Relaxed structures: Mg2TiO4

In Mg2TiO4 at 10 GPa, every Mg atom was replaced by Mn, Co, Ni or Cu. Each began in the structure of Mg2TiO4, and the atoms and the lattice relaxed at 10 GPa within its symmetry.

Mn2TiO4 (Fd-3m), at 10 GPa, spin-polarized, relaxed in PBEsol:
{"group": "Fd-3m", "origin": 2, "cell": {"a": 8.41}, "sites": [["Mn", "16c", 0, 0, 0], ["O", "32e", 0.0013, 0.0013, 0.2487], ["Ti", "8b", 0.125, 0.125, 0.625]]}

Co2TiO4 (Fd-3m), at 10 GPa, spin-polarized, relaxed in PBEsol:
{"group": "Fd-3m", "origin": 2, "cell": {"a": 8.183}, "sites": [["Co", "16c", 0, 0, 0], ["O", "32e", 0.0032, 0.0032, 0.2468], ["Ti", "8b", 0.125, 0.125, 0.625]]}

Ni2TiO4 (Fd-3m), at 10 GPa, spin-polarized, relaxed in PBEsol:
{"group": "Fd-3m", "origin": 2, "cell": {"a": 8.141}, "sites": [["Ni", "16c", 0, 0, 0], ["O", "32e", 0.0044, 0.0044, 0.2456], ["Ti", "8b", 0.125, 0.125, 0.625]]}

Cu2TiO4 (Fd-3m), at 10 GPa, spin-polarized, relaxed in PBEsol:
{"group": "Fd-3m", "origin": 2, "cell": {"a": 8.205}, "sites": [["Cu", "16c", 0, 0, 0], ["O", "32e", 0.0033, 0.0033, 0.2467], ["Ti", "8b", 0.125, 0.125, 0.625]]}
